Computed properties of Ca2SnS3 (P-3m1)

The starting structure is a calculated one from the Open Quantum Materials Database.

Method
We optimised the atoms and lattice with plane-wave r2SCAN in VASP, keeping the symmetry. We then ran the hybrid HSE06 (VASP) on the result.

Computing times, on virtual CPUs of a shared Intel Xeon server
Method | k-points | One run
r2SCAN (VASP) | 7×7×3 | not given
MS2 (GPAW) | 7×7×3 | 3.1 min on 2 CPUs
MVS (VASP) | 7×7×3 | not given
HSE06 (VASP) | 4×4×2 | not given
M11 (VASP) | 4×4×2 | not given
One run is the wall time to compute the 6-atom cell from scratch, at fixed geometry with those k-points, plus any analysis of its bands, orbitals and charges, which differs between methods.

The formation energy's elemental references include the S8 molecule. A mobility here is the drift mobility that phonons alone allow, with no impurities, defects or alloy disorder; a Hall mobility can be 0.6 to 2 times that. It is from the Boltzmann equation at the r2SCAN geometry, with bands fitted to a separate HSE06 run and spin–orbit coupling added. The phonons and couplings are PBEsol's, as the program for them takes no meta-GGA. The phonons are adjusted to match the speeds of sound and zone-centre vibrations of r2SCAN (VASP), and PBEsol's permittivity is lowered by a rule tuned to measured ones. In tests with r2SCAN the mobility was 0.7 to 1.2 times the highest measured one for the purest crystals (Si, Ge, GaAs and InP). Across 33 crystals this ratio was typically 1.3, as it was with PBEsol, and between 0.8 and 5 in four cases out of five. A change of under about 10% can be numerical.

Structure
The crystal is trigonal (P-3m1). Its primitive cell in extended XYZ format, in Å:
6
Lattice="4.0606 0 0 -2.0303 3.5166 0 0 0 10.054" pbc="T T T"
S 0 0 5.027
S 0 2.344 8.292
S 2.03 1.172 1.762
Ca 0 2.344 3.389
Ca 2.03 1.172 6.665
Sn 0 0 0

Stability
At 0 K, r2SCAN finds no imaginary vibration at the zone centre.

Properties
Band gap (eV): r2SCAN gives 1.98, HSE06 gives 2.28
Formation energy (eV/atom): r2SCAN gives −1.742
Volume per atom (Å³): r2SCAN gives 23.93
Electron mobility at 300 K (mean over directions), in cm²/(V s): r2SCAN gives 54.0

In r2SCAN the gap is direct; the valence edge is mainly S p and Sn s; the conduction edge is mainly Sn p and S s. M11 typically makes a semiconductor's gap 4.2 eV too wide. The hybrid M11 in the program VASP disagrees on the band gap, giving 6.41 eV. LDA in the program GPAW disagrees on the band gap, giving 1.37 eV.